Cu4S2SeTe (R3m)

Cu4S2SeTe was built from Zn4S2SeTe (R3m; itself made from ZnS by substitution) by replacing Zn by Cu.

Structure relaxed by PBE in the program VASP. Relaxed separately: the machine-learned potential PET-OMAD-S.

Computing times, on virtual CPUs of a shared server
Method | k-points | One run
PBE (VASP) | 10×10×10 | 4.2 min on 4 CPUs
PET-OMAD-S | n/a | under 1 s on 1 CPU
One run is the wall time to compute the 8-atom cell from scratch, at fixed geometry with those k-points, plus any analysis of its bands, orbitals and charges, which differs between methods.

The density of states is a broadened average over interpolated bands, and can be 20% or more from the value at the Fermi level itself. The formation energy's elemental references include the S8 molecule.

The crystal is trigonal, R3m (No. 160, hexagonal axes), with a = 3.810 Å, c = 38.538 Å. Its sites are S 3a (0, 0, 0.5690), 3a (0, 0, 0.3120); Cu 3a (0, 0, 0.9930), 3a (0, 0, 0.7448), 3a (0, 0, 0.5119), 3a (0, 0, 0.2523); Se 3a (0, 0, 0.0560); Te 3a (0, 0, 0.8110).

Method | Formation energy (eV/atom) | Volume per atom (Å³) | Bulk modulus (GPa) | Density of states at E_F (states/eV per atom)
PBE | −0.125 | 20.19 | n/a | 0.77
PET-OMAD-S | −0.125 | 19.12 | 80 | n/a

It has no band gap in PBE, and the states at the Fermi level are mainly Cu d and S p.

At 0 K, PET-OMAD-S finds no imaginary vibration in a supercell of 32 atoms.